Crystal record: LaFeCuAl5 (Imm2)

The starting structure is a calculated one from the Open Quantum Materials Database.

How was it computed?
Structure relaxed by r2SCAN in our DFT code. Relaxed separately: the hybrid HSE06 (our DFT code), PBEsol (our DFT code) and the machine-learned potential MACE-MPA-0.

Computing times, on virtual CPUs of a shared Intel Xeon server
Method | k-points | One run
r2SCAN (our DFT code) | 10×10×10 | 3.5 min on 2 CPUs
r2SCAN (VASP) | 10×10×10 | not given
PBEsol (our DFT code) | 10×10×10 | 95 s on 2 CPUs
mBEEF (VASP) | 10×10×10 | not given
SCAN (VASP) | 10×10×10 | not given
HSE06 (our DFT code) | 8×8×8 | 2 min on 8 CPUs
MACE-MPA-0 | n/a | under 1 s on 1 CPU
PBEsol+DMFT (w2dynamics) | 10×10×10 | not given
One run is the wall time to compute the 8-atom cell from scratch, at fixed geometry with those k-points, plus any analysis of its bands, orbitals and charges, which differs between methods. DMFT's k-points and times are for primitive cells, which can have fewer atoms, and one run covers its bands and all the iterations of its loop.

The properties listed below are for a state with no moment on Fe. HSE06 tends to make a metal's bands too wide and its moments too large, so a GGA is often nearer to measurement. The density of states is a broadened average over interpolated bands, and can be 20% or more from the value at the Fermi level itself. The k-mesh alone can make changes of about 3% in the density of states, so its trend here is hardly resolved.

Where are the atoms?
data_LaFeCuAl5
_symmetry_space_group_name_H-M 'Imm2'
_symmetry_Int_Tables_number 44
_cell_length_a 4.005
_cell_length_b 7.12
_cell_length_c 9.723
_cell_angle_alpha 90
_cell_angle_beta 90
_cell_angle_gamma 90
loop_
_atom_site_label
_atom_site_fract_x
_atom_site_fract_y
_atom_site_fract_z
Al1 0.5 0 0.4972
Al2 0 0.1818 0.3358
Al3 0 0.1938 0.6569
Fe1 0.5 0 0.2634
Cu1 0 0.5 0.2397
La1 0 0 0.9994

What does the calculation predict?
Formation energy (eV/atom): r2SCAN gives −0.341, HSE06 gives −0.237, PBEsol gives −0.385, MACE-MPA-0 gives −0.395
Volume per atom (Å³): r2SCAN gives 17.33, HSE06 gives 17.38, PBEsol gives 17.06, MACE-MPA-0 gives 17.46
Bulk modulus (GPa): HSE06 gives 93, MACE-MPA-0 gives 94
Density of states at E_F (states/eV per atom): r2SCAN gives 0.47, HSE06 gives 0.33, PBEsol gives 0.50
Shear modulus (GPa): HSE06 gives 61, MACE-MPA-0 gives 53
Debye temperature from elasticity (K): HSE06 gives 460, MACE-MPA-0 gives 430

It has no band gap in r2SCAN. It has none in HSE06 either. Dynamical mean-field theory (PBEsol+DMFT in w2dynamics; U = 6.6 eV and J = 0.82 eV on Fe d; no 4f states) describes the paramagnet at 600 K. Such results depend on U and J. The paramagnet is a Fermi liquid. It has a mass enhancement of 1.4 and no large unscreened d moment.

What is known of its stability?
At 0 K, PBEsol finds no imaginary vibration at the zone centre.